Relaxed structures: ZrTi3Si3Ge

Biaxial strain was applied to ZrTi3Si3Ge in the (010) plane. Positive strain is tensile. Indices refer to the conventional cell of the ordered crystal (Pm). The atoms and the rest of the lattice relaxed, so that the only stress is the imposed one.

ZrTi3Si3Ge (Pm), -1.5% biaxial strain in the (010) plane, relaxed in PBEsol (VASP):
{"group": "Pm", "cell": {"a": 5.002, "b": 3.726, "c": 6.54, "beta": 90.61}, "sites": [["Ge", "1a", 0.3585, 0, 0.2005], ["Si", "1a", 0.556, 0, 0.7134], ["Si", "1b", 0.0443, 0.5, 0.2827], ["Si", "1b", 0.8368, 0.5, 0.8041], ["Ti", "1a", 0.8351, 0, 0.0694], ["Ti", "1b", 0.3269, 0.5, 0.9231], ["Ti", "1b", 0.5695, 0.5, 0.4332], ["Zr", "1a", 0.0668, 0, 0.5736]]}

ZrTi3Si3Ge (Pm), -0.75% biaxial strain in the (010) plane, relaxed in PBEsol (VASP):
{"group": "Pm", "cell": {"a": 5.04, "b": 3.705, "c": 6.59, "beta": 90.61}, "sites": [["Ge", "1a", 0.358, 0, 0.2004], ["Si", "1a", 0.5563, 0, 0.7128], ["Si", "1b", 0.0443, 0.5, 0.283], ["Si", "1b", 0.8368, 0.5, 0.8044], ["Ti", "1a", 0.8339, 0, 0.0698], ["Ti", "1b", 0.3261, 0.5, 0.9225], ["Ti", "1b", 0.5707, 0.5, 0.433], ["Zr", "1a", 0.0678, 0, 0.5741]]}

ZrTi3Si3Ge (Pm), +0.75% biaxial strain in the (010) plane, relaxed in PBEsol (VASP):
{"group": "Pm", "cell": {"a": 5.116, "b": 3.664, "c": 6.689, "beta": 90.61}, "sites": [["Ge", "1a", 0.357, 0, 0.2002], ["Si", "1a", 0.5568, 0, 0.7115], ["Si", "1b", 0.0441, 0.5, 0.2837], ["Si", "1b", 0.837, 0.5, 0.8051], ["Ti", "1a", 0.8313, 0, 0.0705], ["Ti", "1b", 0.3244, 0.5, 0.9214], ["Ti", "1b", 0.5733, 0.5, 0.4325], ["Zr", "1a", 0.07, 0, 0.5752]]}

ZrTi3Si3Ge (Pm), +1.5% biaxial strain in the (010) plane, relaxed in PBEsol (VASP):
{"group": "Pm", "cell": {"a": 5.154, "b": 3.643, "c": 6.739, "beta": 90.61}, "sites": [["Ge", "1a", 0.3566, 0, 0.2001], ["Si", "1a", 0.557, 0, 0.7109], ["Si", "1b", 0.0439, 0.5, 0.2839], ["Si", "1b", 0.8372, 0.5, 0.8054], ["Ti", "1a", 0.83, 0, 0.0708], ["Ti", "1b", 0.3235, 0.5, 0.9208], ["Ti", "1b", 0.5746, 0.5, 0.4322], ["Zr", "1a", 0.0711, 0, 0.5758]]}

ZrTi3Si3Ge (Pm), +1.5% biaxial strain in the (010) plane, other dimensions held, relaxed in PBEsol (VASP):
{"group": "Pm", "cell": {"a": 5.154, "b": 3.684, "c": 6.739, "beta": 90.61}, "sites": [["Ge", "1a", 0.357, 0, 0.2002], ["Si", "1a", 0.5569, 0, 0.7113], ["Si", "1b", 0.0439, 0.5, 0.284], ["Si", "1b", 0.837, 0.5, 0.8049], ["Ti", "1a", 0.8314, 0, 0.0703], ["Ti", "1b", 0.3243, 0.5, 0.9213], ["Ti", "1b", 0.5733, 0.5, 0.4327], ["Zr", "1a", 0.0701, 0, 0.5753]]}
